Relaxed structures: Sb5As3

In Sb5As3, every Sb atom was replaced by Ge, Sn or Bi. Each began in the structure of Sb5As3, and the atoms and the lattice relaxed within its symmetry.

Bi5As3 (R3m), held on the lattice of Sb5As3, relaxed in PBE (VASP):
{"group": "R3m", "cell": {"a": 8.359, "c": 11.208}, "sites": [["As", "9b", 0.0024, 0.5012, 0.2653], ["Bi", "3a", 0, 0, 0.263], ["Bi", "3a", 0, 0, 0.735], ["Bi", "9b", 0.0155, 0.5078, 0.7354]]}
